Crystal record: Sc5PtSb3 (P63/mcm)

This crystal was derived from Sc5NiSb3 (P63/mcm; itself made from Zr5NiSb3 by substitution) by replacing Ni by Pt.

Method
Structure relaxed by PBE in the program Quantum ESPRESSO. Also run on that structure: LAK (VASP). Relaxed separately: the machine-learned potential MACE-MPA-0.

Computing times, on virtual CPUs of a shared server
Method | k-points | One run
PBE (Quantum ESPRESSO) | 4×4×5 | 4.4 min on 16 CPUs
LAK (VASP) | 4×4×5 | not given
MACE-MPA-0 | n/a | under 1 s on 1 CPU
One run is the wall time to compute the 18-atom cell from scratch, at fixed geometry with those k-points, plus any analysis of its bands, orbitals and charges, which differs between methods.

The density of states is a broadened average over interpolated bands, and can be 20% or more from the value at the Fermi level itself.

Structure
{"space_group": "P63/mcm (No. 193)", "abc_angstrom": [8.715, 8.715, 5.954], "angles": [90, 90, 120], "sites": [["Sc", "6g", 0, 0.7368, 0.25], ["Sc", "4d", 0.3333, 0.6667, 0], ["Pt", "2b", 0, 0, 0], ["Sb", "6g", 0, 0.3898, 0.25]]}

Stability
At 0 K, MACE-MPA-0 finds no imaginary vibration in a supercell of 36 atoms.

Properties
Property | Method and value
Formation energy (eV/atom) | PBE gives −0.924, MACE-MPA-0 gives −0.925
Volume per atom (Å³) | PBE gives 21.76, MACE-MPA-0 gives 21.75
Bulk modulus (GPa) | MACE-MPA-0 gives 73
Density of states within 0.4 eV of E_F (states/eV per atom) | PBE gives 0.93, LAK gives 0.80

It has no band gap in PBE, and the states at the Fermi level are mainly Sc d.